Computed properties of V4Si3Ge (Pmmm)

This crystal was derived from Ti4Si3Ge (Pm; itself made from TiSi by substitution) by replacing Ti by V.

We optimised the atoms and lattice with plane-wave PBEsol in Quantum ESPRESSO, keeping the symmetry. For comparison we relaxed it with the machine-learned potential PET-MAD-S 1.6.

Computing times, on virtual CPUs of a shared server
Method | k-points | One run
PBEsol (Quantum ESPRESSO) | 9×11×5 | 88 s on 6 CPUs
SCAN (VASP) | 9×11×5 | not given
PET-MAD-S 1.6 | n/a | under 1 s on 1 CPU
One run is the wall time to compute the 8-atom cell from scratch, at fixed geometry with those k-points, plus any analysis of its bands, orbitals and charges, which differs between methods.

A machine-learned potential finds that this structure, once disturbed, distorts and gains at least 41 meV per atom. The density of states is a broadened average over interpolated bands, and can be 20% or more from the value at the Fermi level itself.

The crystal is orthorhombic (Pmmm). Its primitive cell in JSON:
{"lattice_angstrom": [[0.0, 4.271, 0.1424], [3.2552, 0.0, 0.0], [0.0, 0.248, -7.4383]], "species": ["Si", "Si", "Si", "V", "V", "V", "V", "Ge"], "fractional": [[0.4492, 0.0, 0.75], [0.9492, 0.5, 0.75], [0.9492, 0.5, 0.25], [0.9492, 0.0, 0.501], [0.4492, 0.5, 0.5058], [0.4492, 0.5, 0.9942], [0.9492, 0.0, 0.999], [0.4492, 0.0, 0.25]]}

Method | Formation energy (eV/atom) | Volume per atom (Å³) | Bulk modulus (GPa) | Density of states at E_F (states/eV per atom)
PBEsol | −0.325 | 12.94 | n/a | 0.70
PET-MAD-S 1.6 | −0.220 | 13.04 | 150 | n/a

It has no band gap in PBEsol, and the states at the Fermi level are mainly V d.

At 0 K, PET-MAD-S 1.6 finds it unstable, with imaginary vibration at the zone centre (down to 72i cm⁻¹).